Relaxed structures: NbMo5IrPt

In NbMo5IrPt, every Mo atom was replaced by Ta or W. Each began in the structure of NbMo5IrPt, and the atoms and the lattice relaxed within its symmetry.

NbMo5IrPt (Pmm2), relaxed in PBE (Quantum ESPRESSO):
{"group": "Pmm2", "cell": {"a": 5.022, "b": 5.029, "c": 5.038}, "sites": [["Ir", "1a", 0, 0, 0.0084], ["Mo", "1c", 0.5, 0, 0.7528], ["Mo", "2f", 0.2478, 0.5, 0.9904], ["Mo", "2g", 0, 0.247, 0.5091], ["Nb", "1c", 0.5, 0, 0.2485], ["Pt", "1d", 0.5, 0.5, 0.4914]]}

NbMo5IrPt (Pmm2), relaxed in vdW-DF-cx (SIESTA):
{"group": "Pmm2", "cell": {"a": 4.986, "b": 4.992, "c": 5.0}, "sites": [["Ir", "1a", 0, 0, 0.0083], ["Mo", "1c", 0.5, 0, 0.7523], ["Mo", "2f", 0.2484, 0.5, 0.9907], ["Mo", "2g", 0, 0.2478, 0.5088], ["Nb", "1c", 0.5, 0, 0.2486], ["Pt", "1d", 0.5, 0.5, 0.4918]]}

NbTa5IrPt (Pmm2), relaxed in PBE (Quantum ESPRESSO):
{"group": "Pmm2", "cell": {"a": 5.186, "b": 5.187, "c": 5.157}, "sites": [["Ir", "1a", 0, 0, 0.0037], ["Nb", "1b", 0, 0.5, 0.7512], ["Pt", "1d", 0.5, 0.5, 0.4971], ["Ta", "1b", 0, 0.5, 0.2487], ["Ta", "2e", 0.2495, 0, 0.5008], ["Ta", "2h", 0.5, 0.2484, 0.9989]]}

NbTa5IrPt (Pmm2), relaxed in vdW-DF-cx (SIESTA):
{"group": "Pmm2", "cell": {"a": 5.143, "b": 5.143, "c": 5.118}, "sites": [["Ir", "1a", 0, 0, 0.0035], ["Nb", "1b", 0, 0.5, 0.7511], ["Pt", "1d", 0.5, 0.5, 0.4973], ["Ta", "1b", 0, 0.5, 0.2487], ["Ta", "2e", 0.2495, 0, 0.5008], ["Ta", "2h", 0.5, 0.2484, 0.9989]]}

NbW5IrPt (Pmm2), relaxed in PBE (Quantum ESPRESSO):
{"group": "Pmm2", "cell": {"a": 5.055, "b": 5.056, "c": 5.039}, "sites": [["Ir", "1a", 0, 0, 0.9963], ["Nb", "1b", 0, 0.5, 0.7508], ["Pt", "1d", 0.5, 0.5, 0.5045], ["W", "1b", 0, 0.5, 0.2466], ["W", "2e", 0.2484, 0, 0.4949], ["W", "2h", 0.5, 0.2481, 0.006]]}

NbW5IrPt (Pmm2), relaxed in vdW-DF-cx (SIESTA):
{"group": "Pmm2", "cell": {"a": 5.024, "b": 5.024, "c": 5.009}, "sites": [["Ir", "1a", 0, 0, 0.0041], ["Nb", "1c", 0.5, 0, 0.249], ["Pt", "1d", 0.5, 0.5, 0.4952], ["W", "1c", 0.5, 0, 0.7529], ["W", "2f", 0.2483, 0.5, 0.9941], ["W", "2g", 0, 0.2485, 0.5053]]}

NbTa5IrPt (Pmm2), held on the lattice of NbMo5IrPt, relaxed in r2SCAN (VASP):
{"group": "Pmm2", "cell": {"a": 5.003, "b": 5.012, "c": 5.023}, "sites": [["Ir", "1a", 0, 0, 0.9969], ["Nb", "1c", 0.5, 0, 0.249], ["Pt", "1d", 0.5, 0.5, 0.5026], ["Ta", "1c", 0.5, 0, 0.7511], ["Ta", "2f", 0.2488, 0.5, 0.0011], ["Ta", "2g", 0, 0.2495, 0.4991]]}

NbTa5IrPt (Pmm2), held on the lattice of NbMo5IrPt, relaxed in PBE (Quantum ESPRESSO):
{"group": "Pmm2", "cell": {"a": 5.023, "b": 5.029, "c": 5.038}, "sites": [["Ir", "1a", 0, 0, 0.997], ["Nb", "1c", 0.5, 0, 0.249], ["Pt", "1d", 0.5, 0.5, 0.5025], ["Ta", "1c", 0.5, 0, 0.7511], ["Ta", "2f", 0.2487, 0.5, 0.0011], ["Ta", "2g", 0, 0.2494, 0.4991]]}

NbTa5IrPt (Pmm2), held on the lattice of NbMo5IrPt, relaxed in vdW-DF-cx (SIESTA):
{"group": "Pmm2", "cell": {"a": 4.986, "b": 4.993, "c": 5.0}, "sites": [["Ir", "1a", 0, 0, 0.9973], ["Nb", "1c", 0.5, 0, 0.249], ["Pt", "1d", 0.5, 0.5, 0.5022], ["Ta", "1c", 0.5, 0, 0.751], ["Ta", "2f", 0.2487, 0.5, 0.001], ["Ta", "2g", 0, 0.2494, 0.4992]]}
